Relaxed structures: Ge2SSe

Biaxial strain was applied to Ge2SSe in the (010) plane. Positive strain is tensile. Indices refer to the conventional cell of the ordered crystal (Pmn21). The atoms and the rest of the lattice relaxed, so that the only stress is the imposed one.

Ge2SSe (Pmn21), -0.5% biaxial strain in the (010) plane, relaxed in rev-vdW-DF2 (VASP):
{"group": "Pmn2_1", "cell": {"a": 3.766, "b": 10.838, "c": 4.333}, "sites": [["Ge", "2a", 0, 0.1228, 0.6229], ["Ge", "2a", 0, 0.6294, 0.8936], ["S", "2a", 0, 0.9033, 0.4927], ["Se", "2a", 0, 0.393, 0.9908]]}

Ge2SSe (Pmn21), -1% biaxial strain in the (010) plane, relaxed in rev-vdW-DF2 (VASP):
{"group": "Pmn2_1", "cell": {"a": 3.747, "b": 10.858, "c": 4.311}, "sites": [["Ge", "2a", 0, 0.1229, 0.6218], ["Ge", "2a", 0, 0.6292, 0.895], ["S", "2a", 0, 0.9034, 0.494], ["Se", "2a", 0, 0.3928, 0.9892]]}

Ge2SSe (Pmn21), -1.5% biaxial strain in the (010) plane, relaxed in rev-vdW-DF2 (VASP):
{"group": "Pmn2_1", "cell": {"a": 3.728, "b": 10.877, "c": 4.289}, "sites": [["Ge", "2a", 0, 0.1231, 0.621], ["Ge", "2a", 0, 0.629, 0.896], ["S", "2a", 0, 0.9036, 0.4956], ["Se", "2a", 0, 0.3927, 0.9874]]}

Ge2SSe (Pmn21), -1.5% biaxial strain in the (010) plane, other dimensions held, relaxed in rev-vdW-DF2 (VASP):
{"group": "Pmn2_1", "cell": {"a": 3.728, "b": 10.819, "c": 4.289}, "sites": [["Ge", "2a", 0, 0.1237, 0.6209], ["Ge", "2a", 0, 0.6301, 0.896], ["S", "2a", 0, 0.9031, 0.4953], ["Se", "2a", 0, 0.3926, 0.9879]]}
